Computed properties of Ni6CuIn3Au2 (Pmm2)

This crystal was modelled from Ni6CuIn5 (Pmm2; itself made from NiIn by substitution) by replacing 40% of the In by Au in an ordered pattern.

Method
The geometry is from PBEsol (VASP, 500 eV cutoff) under symmetry constraints. Values from the machine-learned potential PET-OMat-S follow a separate relaxation.

Computing times, on virtual CPUs of a shared server
Method | k-points | One run
PBEsol (VASP) | 7×6×3 | 2.1 min on 6 CPUs
r2SCAN (VASP) | 7×6×3 | 5.5 min on 8 CPUs
PET-OMat-S | n/a | under 1 s on 1 CPU
One run is the wall time to compute the 12-atom cell from scratch, at fixed geometry with those k-points, plus any analysis of its bands, orbitals and charges, which differs between methods.

The density of states is a broadened average over interpolated bands, and can be 20% or more from the value at the Fermi level itself. The properties listed below are for a state with no moment on Ni.

Structure
The crystal is orthorhombic (Pmm2). Its primitive cell in POSCAR format:
Ni6CuIn3Au2
1.0
4.271 0 0
0 5.0414 0
0 0 8.7283
Ni Cu In Au
6 1 3 2
Direct
0 0.2478 0.2517
0 0.5 0.9921
0 0.2372 0.7482
0 0.7628 0.7482
0 0 0.5123
0 0.7522 0.2517
0.5 0 0.6742
0.5 0.5 0.8029
0.5 0.5 0.1573
0.5 0 0.3586
0 0 0.0006
0 0.5 0.5022

Properties
Formation energy (eV/atom): PBEsol gives 0.009, PET-OMat-S gives −0.004
Volume per atom (Å³): PBEsol gives 15.66, PET-OMat-S gives 16.41
Bulk modulus (GPa): PET-OMat-S gives 118
Density of states within 0.4 eV of E_F (states/eV per atom): PBEsol gives 0.68

It has no band gap in PBEsol, and the states at the Fermi level are mainly Ni d.

Stability
At 0 K, PET-OMat-S finds no imaginary vibration in a supercell of 48 atoms.